ScV3Ru4 (P4/mmm)

The starting structure is a calculated one from the Alexandria database (agm006058348).

Our DFT code relaxed the cell in PBEsol, with our DFT code's soft PAW datasets, plane waves to 420 eV, Gaussian smearing of 0.1 eV. A copy was also relaxed with the hybrid HSE06 (our DFT code), the machine-learned potential MACE-MPA-0 and r2SCAN (VASP).

Computing times, on virtual CPUs of a shared AMD EPYC server
Method | k-points | One run
PBEsol (our DFT code) | 9×9×7 | 38 s on 1 CPU
r2SCAN (VASP) | 9×9×7 | not given
OFR2 (VASP) | 9×9×7 | not given
HSEsol (our DFT code) | 7×7×6 | 32 s on 6 CPUs
HSE06 (our DFT code) | 7×7×6 | 31 s on 6 CPUs
MACE-MPA-0 | n/a | under 1 s on 1 CPU
PBEsol+DMFT (w2dynamics) | 10×10×8 | not given
One run is the wall time to compute the 8-atom cell from scratch, at fixed geometry with those k-points, plus any analysis of its bands, orbitals and charges, which differs between methods. DMFT's k-points and times are for primitive cells, which can have fewer atoms, and one run covers its bands and all the iterations of its loop.

HSE06 tends to make a metal's bands too wide and its moments too large, so a GGA is often nearer to measurement. The density of states is a broadened average over interpolated bands, and can be 20% or more from the value at the Fermi level itself.

Formation energy (eV/atom): PBEsol gives −0.316, HSE06 gives −0.472, MACE-MPA-0 gives −0.359, r2SCAN gives −0.385
Volume per atom (Å³): PBEsol gives 13.70, HSE06 gives 13.75, MACE-MPA-0 gives 14.23, r2SCAN gives 14.02
Bulk modulus (GPa): PBEsol gives 242, MACE-MPA-0 gives 226
Density of states at E_F (states/eV per atom): PBEsol gives 1.13, HSE06 gives 0.70, r2SCAN gives 1.10
Shear modulus (GPa): PBEsol gives 99, MACE-MPA-0 gives 90
Debye temperature from elasticity (K): PBEsol gives 459, MACE-MPA-0 gives 441
Highest phonon at Γ (cm⁻¹): PBEsol gives 321, MACE-MPA-0 gives 334

It has no band gap in PBEsol, and the states at the Fermi level are mainly V d and Ru d. It has none in HSEsol or HSE06 either. Dynamical mean-field theory (PBEsol+DMFT in w2dynamics; U = 4.7 eV and J = 0.62 eV on Ru d; U = 4.9 eV and J = 0.64 eV on V d) describes the paramagnet at 600 K. Such results depend on U and J. The paramagnet is a Fermi liquid. It has a mass enhancement of 1.3 and no large unscreened d moment.

At 0 K, PBEsol finds no imaginary vibration at the zone centre.

data_ScV3Ru4
_symmetry_space_group_name_H-M 'P4/mmm'
_symmetry_Int_Tables_number 123
_cell_length_a 4.256
_cell_length_b 4.256
_cell_length_c 6.049
_cell_angle_alpha 90
_cell_angle_beta 90
_cell_angle_gamma 90
loop_
_atom_site_label
_atom_site_fract_x
_atom_site_fract_y
_atom_site_fract_z
Sc1 0 0 0
V1 0 0 0.5
V2 0.5 0.5 0
V3 0.5 0.5 0.5
Ru1 0 0.5 0.2573